Relaxed structures: YTlTe2

In YTlTe2, every Te atom was replaced by S or Se. Each began in the structure of YTlTe2, and the atoms and the lattice relaxed within its symmetry.

YTlTe2 (R-3m), relaxed in PBEsol (VASP):
{"group": "R-3m", "cell": {"a": 4.361, "c": 24.008}, "sites": [["Te", "6c", 0, 0, 0.2395], ["Tl", "3a", 0, 0, 0], ["Y", "3b", 0, 0, 0.5]]}

YTlTe2 (R-3m), relaxed in LDA (Quantum ESPRESSO):
{"group": "R-3m", "cell": {"a": 4.311, "c": 23.635}, "sites": [["Te", "6c", 0, 0, 0.2403], ["Tl", "3a", 0, 0, 0], ["Y", "3b", 0, 0, 0.5]]}

YTlS2 (R-3m), relaxed in PBEsol (VASP):
{"group": "R-3m", "cell": {"a": 3.961, "c": 22.111}, "sites": [["S", "6c", 0, 0, 0.2339], ["Tl", "3a", 0, 0, 0], ["Y", "3b", 0, 0, 0.5]]}

YTlS2 (R-3m), relaxed in LDA (Quantum ESPRESSO):
{"group": "R-3m", "cell": {"a": 3.918, "c": 21.818}, "sites": [["S", "6c", 0, 0, 0.2346], ["Tl", "3a", 0, 0, 0], ["Y", "3b", 0, 0, 0.5]]}

YTlSe2 (R-3m), relaxed in PBEsol (VASP):
{"group": "R-3m", "cell": {"a": 4.106, "c": 22.832}, "sites": [["Se", "6c", 0, 0, 0.2361], ["Tl", "3a", 0, 0, 0], ["Y", "3b", 0, 0, 0.5]]}

YTlSe2 (R-3m), relaxed in LDA (Quantum ESPRESSO):
{"group": "R-3m", "cell": {"a": 4.059, "c": 22.508}, "sites": [["Se", "6c", 0, 0, 0.2369], ["Tl", "3a", 0, 0, 0], ["Y", "3b", 0, 0, 0.5]]}
